In2CS (P3m1)

This crystal was built from Al2CS (P3m1; itself made from InN by substitution) by replacing Al by In.

How was it computed?
Structure relaxed by LDA in the program VASP. Also run on that structure: the hybrid HSE06 (VASP). Relaxed separately: the machine-learned potential PET-OMAD-S and rSCAN (GPAW).

Computing times, on virtual CPUs of a shared server
Method | k-points | One run
LDA (VASP) | 10×10×5 | not given
rSCAN (GPAW) | 10×10×5 | 2.2 min on 2 CPUs
HSE06 (VASP) | 5×5×3 | not given
PET-OMAD-S | n/a | under 1 s on 1 CPU
One run is the wall time to compute the 4-atom cell from scratch, at fixed geometry with those k-points, plus any analysis of its bands, orbitals and charges, which differs between methods.

The formation energy's elemental references include diamond-cubic C and the S8 molecule.

Where are the atoms?
data_In2CS
_symmetry_space_group_name_H-M 'P3m1'
_symmetry_Int_Tables_number 156
_cell_length_a 3.757
_cell_length_b 3.757
_cell_length_c 6.556
_cell_angle_alpha 90
_cell_angle_beta 90
_cell_angle_gamma 120
loop_
_atom_site_label
_atom_site_fract_x
_atom_site_fract_y
_atom_site_fract_z
C1 0.3333 0.6667 0.8858
In1 0.3333 0.6667 0.5607
In2 0 0 0.9505
S1 0 0 0.363

What does the calculation predict?
Property | LDA | HSE06 | PET-OMAD-S | rSCAN
Band gap (eV) | 0.00 | 0.56 | n/a | 0.00
Formation energy (eV/atom) | 0.232 | n/a | 0.262 | 0.098
Volume per atom (Å³) | 20.03 | n/a | 20.64 | 20.78
Bulk modulus (GPa) | 81 | n/a | 69 | n/a
Highest TO phonon at Γ (cm⁻¹) | 546 | n/a | 522 | n/a

It has no band gap in LDA.

What is known of its stability?
At 0 K, LDA finds no imaginary vibration at the zone centre. In LDA it is unstable against its elements.